TaNb3N5 (Cm)

TaNb3N5 was built from Ta4N5 (I4/m) by replacing 75% of the Ta by Nb in an ordered pattern.

VASP relaxed the cell in r2SCAN, with PBE PAW potentials (N, Nb_sv, Ta_pv), a 520 eV cutoff, Gaussian smearing of 0.1 eV. A copy was also relaxed with PBEsol (Quantum ESPRESSO) and the machine-learned potential PET-MAD-S 1.6.

Computing times, on virtual CPUs of a shared Intel Xeon server
Method | k-points | One run
r2SCAN (VASP) | 9×9×9 | not given
r2SCAN (GPAW) | 9×9×9 | 26 min on 8 CPUs
PBEsol (Quantum ESPRESSO) | 9×9×9 | not given
MS1 (VASP) | 9×9×9 | not given
PET-MAD-S 1.6 | n/a | under 1 s on 1 CPU
One run is the wall time to compute the 9-atom cell from scratch, at fixed geometry with those k-points, plus any analysis of its bands, orbitals and charges, which differs between methods.

The density of states is a broadened average over interpolated bands, and can be 20% or more from the value at the Fermi level itself.

The crystal is monoclinic (Cm). Its primitive cell in extended XYZ format, in Å:
9
Lattice="-3.4339 3.4376 2.1391 3.4339 -3.4376 2.1391 3.4435 3.4472 -2.1391" pbc="T T T"
N 6.839 0.01 0
N 4.085 1.298 0
N -0.598 2.106 2.139
N 1.327 2.806 0
N 2.117 0.674 2.139
Nb 1.935 0.687 0
Nb 0.759 4.965 0
Nb 2.716 -1.458 2.139
Ta 1.471 2.711 2.139

Property | Method and value
Formation energy (eV/atom) | r2SCAN gives −1.294, PBEsol gives −1.279, PET-MAD-S 1.6 gives −1.269
Volume per atom (Å³) | r2SCAN gives 11.25, PBEsol gives 11.02, PET-MAD-S 1.6 gives 11.23
Bulk modulus (GPa) | PET-MAD-S 1.6 gives 260
Density of states within 0.4 eV of E_F (states/eV per atom) | r2SCAN gives 0.21, PBEsol gives 0.23

It has no band gap in r2SCAN, and the states at the Fermi level are mainly Nb d.

At 0 K, PET-MAD-S 1.6 finds no imaginary vibration in a supercell of 72 atoms. Its r2SCAN energy of mixing from Ta4N5 and Nb4N5 in the I4/m structure is −8 meV/atom.